Relaxed structures: Cu2ZnO4

Biaxial strain was applied to Cu2ZnO4 in the (100) plane. Positive strain is tensile. Indices refer to the conventional cell of the ordered crystal (I41/amd). The atoms and the rest of the lattice relaxed, so that the only stress is the imposed one.

Cu2ZnO4 (I41/amd), relaxed in PBEsol (VASP):
{"group": "I4_1/amd", "origin": 2, "cell": {"a": 5.418, "c": 10.389}, "sites": [["Cu", "8d", 0, 0, 0.5], ["O", "16h", 0, 0.0211, 0.2503], ["Zn", "4a", 0, 0.25, 0.875]]}

Cu2ZnO4 (I41/amd), -0.5% biaxial strain in the (100) plane, relaxed in PBEsol (VASP):
{"group": "Imma", "cell": {"a": 5.39, "b": 5.432, "c": 10.338}, "sites": [["Cu", "4b", 0, 0, 0.5], ["Cu", "4c", 0.25, 0.25, 0.25], ["O", "8h", 0, 0.0208, 0.2512], ["O", "8i", 0.2295, 0.25, 0.4992], ["Zn", "4e", 0, 0.25, 0.8743]]}

Cu2ZnO4 (I41/amd), -1% biaxial strain in the (100) plane, relaxed in PBEsol (VASP):
{"group": "Imma", "cell": {"a": 5.363, "b": 5.446, "c": 10.287}, "sites": [["Cu", "4b", 0, 0, 0.5], ["Cu", "4c", 0.25, 0.25, 0.25], ["O", "8h", 0, 0.0204, 0.2521], ["O", "8i", 0.23, 0.25, 0.4987], ["Zn", "4e", 0, 0.25, 0.8735]]}

Cu2ZnO4 (I41/amd), -1.5% biaxial strain in the (100) plane, relaxed in PBEsol (VASP):
{"group": "Imma", "cell": {"a": 5.336, "b": 5.462, "c": 10.235}, "sites": [["Cu", "4b", 0, 0, 0.5], ["Cu", "4c", 0.25, 0.25, 0.25], ["O", "8h", 0, 0.0201, 0.2531], ["O", "8i", 0.2305, 0.25, 0.4983], ["Zn", "4e", 0, 0.25, 0.8727]]}

Cu2ZnO4 (I41/amd), -1.5% biaxial strain in the (100) plane, other dimensions held, relaxed in PBEsol (VASP):
{"group": "Imma", "cell": {"a": 5.336, "b": 5.418, "c": 10.235}, "sites": [["Cu", "4b", 0, 0, 0.5], ["Cu", "4c", 0.25, 0.25, 0.25], ["O", "8h", 0, 0.0187, 0.2538], ["O", "8i", 0.2317, 0.25, 0.4971], ["Zn", "4e", 0, 0.25, 0.8735]]}
